Relaxed structures: YMnSb2

In YMnSb2, every Y atom was replaced by La, Tb or Dy. Each began in the structure of YMnSb2, and the atoms and the lattice relaxed within its symmetry.

YMnSb2 (P4/nmm), spin-polarized, relaxed in r2SCAN:
{"group": "P4/nmm", "origin": 2, "cell": {"a": 4.301, "c": 10.512}, "sites": [["Mn", "2a", 0.25, 0.75, 0], ["Sb", "2b", 0.25, 0.75, 0.5], ["Sb", "2c", 0.25, 0.25, 0.165], ["Y", "2c", 0.25, 0.25, 0.7247]]}

DyMnSb2 (P4/nmm), spin-polarized, relaxed in r2SCAN:
{"group": "P4/nmm", "origin": 2, "cell": {"a": 4.334, "c": 10.711}, "sites": [["Dy", "2c", 0.25, 0.25, 0.7248], ["Mn", "2a", 0.25, 0.75, 0], ["Sb", "2b", 0.25, 0.75, 0.5], ["Sb", "2c", 0.25, 0.25, 0.1599]]}

LaMnSb2 (P4/nmm), held on the lattice of YMnSb2, spin-polarized, relaxed in PBEsol:
{"group": "P4/nmm", "origin": 2, "cell": {"a": 4.234, "c": 9.995}, "sites": [["La", "2c", 0.25, 0.25, 0.7434], ["Mn", "2a", 0.25, 0.75, 0], ["Sb", "2b", 0.25, 0.75, 0.5], ["Sb", "2c", 0.25, 0.25, 0.155]]}

LaMnSb2 (P4/nmm), held on the lattice of YMnSb2, spin-polarized, relaxed in r2SCAN:
{"group": "P4/nmm", "origin": 2, "cell": {"a": 4.301, "c": 10.511}, "sites": [["La", "2c", 0.25, 0.25, 0.7319], ["Mn", "2a", 0.25, 0.75, 0], ["Sb", "2b", 0.25, 0.75, 0.5], ["Sb", "2c", 0.25, 0.25, 0.1572]]}
